Relaxed structures: SnP

In SnP, one P atom in 16 was replaced by Si, Ni or Ge. All runs used one cell of 32 atoms, in which the atoms and the lattice relaxed.

Si substituting for P in SnP (Fm-3m), 1 in 16, relaxed in PBEsol (Quantum ESPRESSO):
{"group": "Im-3m", "cell": {"a": 11.024}, "sites": [["P", "6b", 0, 0, 0.5], ["P", "24h", 0, 0.2513, 0.2513], ["Si", "2a", 0, 0, 0], ["Sn", "8c", 0.25, 0.25, 0.25], ["Sn", "12d", 0, 0.25, 0.5], ["Sn", "12e", 0, 0, 0.2498]]}

Ni substituting for P in SnP (Fm-3m), 1 in 16, relaxed in PBEsol (Quantum ESPRESSO):
{"group": "Im-3m", "cell": {"a": 10.976}, "sites": [["Ni", "2a", 0, 0, 0], ["P", "6b", 0, 0, 0.5], ["P", "24h", 0, 0.2518, 0.2518], ["Sn", "8c", 0.25, 0.25, 0.25], ["Sn", "12d", 0, 0.25, 0.5], ["Sn", "12e", 0, 0, 0.2379]]}

Ge substituting for P in SnP (Fm-3m), 1 in 16, relaxed in PBEsol (Quantum ESPRESSO):
{"group": "Im-3m", "cell": {"a": 11.04}, "sites": [["Ge", "2a", 0, 0, 0], ["P", "6b", 0, 0, 0.5], ["P", "24h", 0, 0.2514, 0.2514], ["Sn", "8c", 0.25, 0.25, 0.25], ["Sn", "12d", 0, 0.25, 0.5], ["Sn", "12e", 0, 0, 0.2527]]}
